Relaxed structures: LiH

In LiH, a fraction x of the Li atoms was replaced by Na. Every composition used one cell of 8 atoms with 4 of these sites, and the atoms and the lattice relaxed.

LiH (Fm-3m), relaxed in LDA (VASP):
{"group": "Fm-3m", "cell": {"a": 3.911}, "sites": [["H", "4b", 0, 0, 0.5], ["Li", "4a", 0, 0, 0]]}

LiH (Fm-3m), relaxed in r2SCAN (GPAW):
{"group": "Fm-3m", "cell": {"a": 4.031}, "sites": [["H", "4b", 0, 0, 0.5], ["Li", "4a", 0, 0, 0]]}

NaLi3H4 (Pm-3m), relaxed in LDA (VASP):
{"group": "Pm-3m", "cell": {"a": 4.177}, "sites": [["H", "1b", 0.5, 0.5, 0.5], ["H", "3d", 0, 0, 0.5], ["Li", "3c", 0, 0.5, 0.5], ["Na", "1a", 0, 0, 0]]}

NaLi3H4 (Pm-3m), relaxed in r2SCAN (GPAW):
{"group": "Pm-3m", "cell": {"a": 4.288}, "sites": [["H", "1b", 0.5, 0.5, 0.5], ["H", "3d", 0, 0, 0.5], ["Li", "3c", 0, 0.5, 0.5], ["Na", "1a", 0, 0, 0]]}

NaLiH2 (P4/mmm), relaxed in LDA (VASP):
{"group": "P4/mmm", "cell": {"a": 3.1, "c": 4.371}, "sites": [["H", "1b", 0, 0, 0.5], ["H", "1c", 0.5, 0.5, 0], ["Li", "1d", 0.5, 0.5, 0.5], ["Na", "1a", 0, 0, 0]]}

Na3LiH4 (Pm-3m), unstable to distortion according to a learned potential, relaxed in LDA (VASP):
{"group": "Pm-3m", "cell": {"a": 4.548}, "sites": [["H", "1a", 0, 0, 0], ["H", "3c", 0, 0.5, 0.5], ["Li", "1b", 0.5, 0.5, 0.5], ["Na", "3d", 0, 0, 0.5]]}
